Crystal record: La6InAgZn4 (I4/mmm)

This crystal was derived from Y3AgZn2 (P4/mmm) by replacing 50% of the Ag by In in an ordered pattern, then replacing Y by La.

How was it computed?
We optimised the atoms and lattice with plane-wave r2SCAN in our DFT code, keeping the symmetry. For comparison we relaxed it with the hybrid HSE06 (our DFT code) and PBEsol (our DFT code).

Computing times, on virtual CPUs of a shared AMD EPYC server
Method | k-points | One run
r2SCAN (our DFT code) | 7×7×7 | 2.5 min on 1 CPU
PBEsol (our DFT code) | 7×7×7 | 82 s on 1 CPU
r2SCAN-L (VASP) | 7×7×7 | not given
r2SCAN+SOC (our DFT code) | 7×7×7 | 2.7 min on 8 CPUs
HSE06 (our DFT code) | 7×7×7 | 5.2 min on 16 CPUs
One run is the wall time to compute the 12-atom cell from scratch, at fixed geometry with those k-points, plus any analysis of its bands, orbitals and charges, which differs between methods.

HSE06 tends to make a metal's bands too wide and its moments too large, so a GGA is often nearer to measurement. The density of states is a broadened average over interpolated bands, and can be 20% or more from the value at the Fermi level itself.

Where are the atoms?
data_La6InAgZn4
_symmetry_space_group_name_H-M 'I4/mmm'
_symmetry_Int_Tables_number 139
_cell_length_a 5.367
_cell_length_b 5.367
_cell_length_c 22.884
_cell_angle_alpha 90
_cell_angle_beta 90
_cell_angle_gamma 90
loop_
_atom_site_label
_atom_site_fract_x
_atom_site_fract_y
_atom_site_fract_z
Zn1 0 0 0.3289
Zn2 0 0 0.1703
La1 0 0.5 0.25
La2 0 0.5 0.0899
In1 0 0 0.5
Ag1 0 0 0

What does the calculation predict?
Formation energy (eV/atom): r2SCAN gives −0.365, HSE06 gives −0.376, PBEsol gives −0.303
Volume per atom (Å³): r2SCAN gives 27.46, HSE06 gives 27.93, PBEsol gives 26.08
Bulk modulus (GPa): PBEsol gives 53
Density of states within 0.4 eV of E_F (states/eV per atom): r2SCAN gives 0.91, HSE06 gives 0.80, PBEsol gives 0.95
Shear modulus (GPa): PBEsol gives 22
Debye temperature from elasticity (K): PBEsol gives 200

It has no band gap in r2SCAN, and the states at the Fermi level are mainly La d. It has none in HSE06 either.

What is known of its stability?
At 0 K, r2SCAN finds no imaginary vibration at the zone centre, though the machine-learned potential MACE-MPA-0 finds a vibration that is very soft or unstable.